Relaxed structures: La2GaTe

In La2GaTe, one Ga atom in 8 was replaced by Al or Cd. All runs used one cell of 32 atoms, in which the atoms and the lattice relaxed.

Al substituting for Ga in La2GaTe (Cmcm), 1 in 8, relaxed in r2SCAN:
32
Lattice="-9.3333 0 0 4.6667 0 -8.8573 2.3333 -12.2668 4.4286" pbc="T T T"
Ga -2.333 -0.869 -7.75
Al 2.333 -0.836 -7.75
La 0 -7.975 -5.534
La 4.667 -7.979 -5.538
Te -0.003 -4.701 -5.536
Te 4.669 -4.703 -5.538
La -4.64 -1.486 -5.503
La -0.027 -1.485 -5.503
La -2.309 -10.772 -3.322
La 2.309 -10.772 -3.321
Te -2.337 -7.559 -3.321
Te 2.337 -7.559 -3.322
La -2.334 -4.288 -3.318
La 2.334 -4.288 -3.325
Ga -7.001 -0.853 -3.341
Ga -2.332 -0.853 -3.302
Ga 0.001 -11.398 -1.111
Ga 4.666 -11.411 -1.132
La -4.667 -7.979 -1.105
La 0 -7.975 -1.109
Te -4.669 -4.703 -1.105
Te 0.003 -4.701 -1.107
La -4.693 -1.486 -1.14
La 0.027 -1.485 -1.14
La -2.333 -10.794 1.107
La 2.333 -10.786 1.107
Te -7 -7.569 1.107
Te -2.333 -7.585 1.107
La -7 -4.289 1.107
La -2.333 -4.322 1.107
Ga -4.667 -11.398 3.325
Ga 0.001 -11.411 3.346

Al substituting for Ga in La2GaTe (Cmcm), 1 in 8, relaxed in PBEsol:
32
Lattice="-9.168 0 0 4.584 0 -8.7128 2.292 -12.1149 4.3564" pbc="T T T"
Ga -2.292 -0.854 -7.624
Al 2.292 -0.835 -7.624
La -0.001 -7.86 -5.444
La 4.585 -7.864 -5.447
Te -0.002 -4.661 -5.447
Te 4.586 -4.663 -5.447
La -4.556 -1.494 -5.408
La -0.028 -1.493 -5.408
La -2.271 -10.613 -3.268
La 2.271 -10.613 -3.267
Te -2.295 -7.448 -3.266
Te 2.295 -7.448 -3.268
La -2.292 -4.251 -3.264
La 2.292 -4.251 -3.271
Ga -6.877 -0.835 -3.288
Ga -2.291 -0.835 -3.247
Ga 0.001 -11.261 -1.092
Ga 4.583 -11.271 -1.11
La -4.585 -7.864 -1.088
La 0.001 -7.86 -1.091
Te -4.586 -4.663 -1.087
Te 0.002 -4.661 -1.088
La -4.612 -1.494 -1.127
La 0.028 -1.493 -1.126
La -2.292 -10.635 1.089
La 2.292 -10.624 1.089
Te -6.876 -7.454 1.089
Te -2.292 -7.473 1.089
La -6.876 -4.251 1.089
La -2.292 -4.285 1.089
Ga -4.585 -11.261 3.27
Ga 0.001 -11.271 3.288

Al substituting for Ga in La2GaTe (Cmcm), 1 in 8, relaxed in HSE06:
32
Lattice="-9.2935 0 0 4.6467 0 -8.8268 2.3234 -12.2647 4.4134" pbc="T T T"
Ga -2.323 -0.864 -7.723
Al 2.323 -0.835 -7.723
La 0 -7.965 -5.515
La 4.647 -7.968 -5.519
Te -0.003 -4.72 -5.517
Te 4.65 -4.721 -5.519
La -4.625 -1.523 -5.487
La -0.022 -1.523 -5.488
La -2.306 -10.734 -3.311
La 2.306 -10.734 -3.309
Te -2.326 -7.54 -3.309
Te 2.326 -7.54 -3.311
La -2.324 -4.297 -3.306
La 2.324 -4.297 -3.314
Ga -6.971 -0.851 -3.326
Ga -2.323 -0.851 -3.295
Ga 0.001 -11.401 -1.108
Ga 4.646 -11.41 -1.124
La -4.647 -7.968 -1.101
La 0 -7.965 -1.105
Te -4.65 -4.721 -1.101
Te 0.003 -4.72 -1.103
La -4.669 -1.523 -1.133
La 0.022 -1.523 -1.132
La -2.323 -10.753 1.103
La 2.323 -10.747 1.103
Te -2.323 -7.562 1.103
Te -6.97 -7.548 1.103
La -6.97 -4.297 1.103
La -2.323 -4.322 1.103
Ga -4.647 -11.401 3.315
Ga 0.001 -11.41 3.331

Cd substituting for Ga in La2GaTe (Cmcm), 1 in 8, relaxed in r2SCAN:
32
Lattice="-9.3036 0 0.0002 4.652 0 -8.9172 2.3258 -12.2759 4.4585" pbc="T T T"
Cd 2.326 -0.955 -7.803
Ga -2.326 -0.875 -7.802
La -0.001 -7.983 -5.565
La 4.653 -7.987 -5.574
Te -0.002 -4.704 -5.578
Te 4.655 -4.705 -5.58
La -4.617 -1.478 -5.469
La -0.034 -1.479 -5.472
Ga -6.983 -0.827 -3.354
La -2.31 -10.801 -3.34
La 2.31 -10.801 -3.348
Te -2.33 -7.58 -3.343
Te 2.331 -7.58 -3.345
La -2.327 -4.305 -3.346
La 2.328 -4.305 -3.342
Ga -2.321 -0.827 -3.334
La -4.686 -1.478 -1.219
La 0.034 -1.479 -1.216
Ga 0.003 -11.403 -1.135
Ga 4.648 -11.357 -1.079
La -4.653 -7.987 -1.113
La 0.001 -7.983 -1.123
Te -4.654 -4.705 -1.108
Te 0.002 -4.704 -1.11
La -2.326 -10.798 1.115
La 2.326 -10.769 1.115
Te -2.326 -7.608 1.115
Te -6.978 -7.548 1.115
La -2.326 -4.387 1.115
La -6.978 -4.251 1.115
Ga 0.004 -11.357 3.308
Ga -4.655 -11.403 3.365

Cd substituting for Ga in La2GaTe (Cmcm), 1 in 8, relaxed in PBEsol:
32
Lattice="-9.1498 0 0.0003 4.5752 0 -8.7624 2.2873 -12.1172 4.381" pbc="T T T"
Ga -2.287 -0.866 -7.667
Cd 2.288 -0.949 -7.667
La -0.001 -7.862 -5.473
La 4.577 -7.859 -5.478
Te -0.004 -4.659 -5.483
Te 4.579 -4.658 -5.484
La -4.544 -1.484 -5.363
La -0.031 -1.486 -5.368
La -2.275 -10.637 -3.283
La 2.275 -10.637 -3.289
Te -2.289 -7.468 -3.284
Te 2.29 -7.468 -3.288
La -2.287 -4.268 -3.285
La 2.287 -4.268 -3.287
Ga -6.87 -0.805 -3.293
Ga -2.28 -0.805 -3.279
La -4.606 -1.484 -1.209
La 0.031 -1.486 -1.204
Ga 0.005 -11.258 -1.115
Ga 4.57 -11.218 -1.064
La -4.576 -7.859 -1.094
La 0.002 -7.862 -1.099
Te -4.579 -4.658 -1.088
Te 0.004 -4.659 -1.089
La -2.287 -10.638 1.095
La 2.287 -10.601 1.095
Te -2.287 -7.499 1.095
Te -6.862 -7.43 1.096
La -2.287 -4.352 1.095
La -6.862 -4.219 1.096
Ga -4.58 -11.258 3.306
Ga 0.005 -11.218 3.254

Cd substituting for Ga in La2GaTe (Cmcm), 1 in 8, relaxed in HSE06:
32
Lattice="-9.2814 0 0.0001 4.6408 0 -8.8756 2.3203 -12.2819 4.4377" pbc="T T T"
Ga -2.32 -0.87 -7.766
Cd 2.32 -0.95 -7.766
Te -0.002 -4.722 -5.551
Te 4.643 -4.726 -5.553
La 0 -7.967 -5.541
La 4.641 -7.976 -5.548
La -4.601 -1.518 -5.444
La -0.039 -1.517 -5.447
La -2.304 -10.763 -3.324
La 2.304 -10.763 -3.332
Te -2.324 -7.564 -3.328
Te 2.324 -7.564 -3.329
La -2.321 -4.322 -3.331
La 2.321 -4.322 -3.325
Ga -6.965 -0.824 -3.342
Ga -2.316 -0.824 -3.314
La -4.68 -1.518 -1.212
La 0.039 -1.517 -1.21
Ga 0.003 -11.414 -1.13
Ga 4.637 -11.364 -1.079
La -4.641 -7.976 -1.108
La 0 -7.967 -1.116
Te -4.643 -4.726 -1.104
Te 0.002 -4.722 -1.105
La -2.32 -10.776 1.109
La 2.32 -10.746 1.109
Te -2.32 -7.602 1.109
Te -6.961 -7.536 1.11
La -2.32 -4.408 1.109
La -6.961 -4.266 1.11
Ga -4.643 -11.414 3.349
Ga 0.004 -11.364 3.298
